Tetragonal TiCo5Pt4 from first principles

TiCo5Pt4 was built from TiCo5Al4 (P4/mmm) by replacing Al by Pt.

How was it computed?
Structure relaxed by PBEsol in the program VASP. Also run on that structure: r2SCAN (VASP). Relaxed separately: the machine-learned potential PET-OMat-S.

Computing times, on virtual CPUs of a shared Intel Xeon server
Method | k-points | One run
PBEsol (VASP) | 12×12×3 | not given
r2SCAN (VASP) | 12×12×3 | not given
TM (VASP) | 12×12×3 | not given
PET-OMat-S | n/a | under 1 s on 1 CPU
PBEsol+DMFT (w2dynamics) | 12×12×4 | 22 min on 16 CPUs
One run is the wall time to compute the 10-atom cell from scratch, at fixed geometry with those k-points, plus any analysis of its bands, orbitals and charges, which differs between methods. DMFT's k-points and times are for primitive cells, which can have fewer atoms, and one run covers its bands and all the iterations of its loop.

A machine-learned potential finds that this structure, once disturbed, distorts and gains at least 109 meV per atom. Optical values are for the mean permittivity over polarisations, from direct transitions, broadened by 0.1 eV or more, and lack excitons, local fields and phonons. They have a k-mesh of their own (16×16×4), which can leave them a few per cent off. Free electrons have Gaussian fillings of 0.2 eV here, and an assumed damping of 0.1 eV. In tests on known metals, the reflectance of orange or red light was typically 5 points off, but up to 30 in coloured ones such as copper and gold. In tests on known crystals, the index and extinction at 193 nm were typically 0.1 off, and at times 0.6. The spins were started parallel, and another order may lie lower.

Where are the atoms?
The crystal is tetragonal (P4/mmm). Its primitive cell in POSCAR format:
TiCo5Pt4
1.0
2.1863 0 2.1863
2.1863 0 -2.1863
0 13.5339 0
Pt Ti Co
4 1 5
Direct
0 0 0.1984
0 0 0.8016
0 0 0.4005
0 0 0.5995
0 0 0
0.5 0.5 0.5
0.5 0.5 0.0952
0.5 0.5 0.9048
0.5 0.5 0.2983
0.5 0.5 0.7017

What does the calculation predict?
Formation energy (eV/atom): PBEsol gives −0.045, PET-OMat-S gives −0.074
Spin moment per atom (μB): PBEsol gives 0.87, r2SCAN gives 0.99
Volume per atom (Å³): PBEsol gives 12.94, PET-OMat-S gives 13.44
Reflectance at 589 nm (%): PBEsol gives 63.7, r2SCAN gives 61.2
Refractive index at 589 nm: PBEsol gives 2.79, r2SCAN gives 2.71
Extinction coefficient at 193 nm: PBEsol gives 1.90, r2SCAN gives 1.96

It has no band gap in PBEsol, and the states at the Fermi level are mainly Co d and Pt d. The force field EAM has no result, as it relaxes the crystal to another structure. Dynamical mean-field theory (PBEsol+DMFT in w2dynamics; U = 7.3 eV and J = 0.88 eV on Co d; U = 3.7 eV and J = 0.57 eV on Ti d) describes the paramagnet at 600 K. Such results depend on U and J. The paramagnet is a metal whose quasiparticles are damped, so its mass enhancement is rough. It has a mass enhancement of 3.7 and unscreened d moments of up to 1.6 μB.

What is known of its stability?
At 0 K, PET-OMat-S finds it unstable against strain.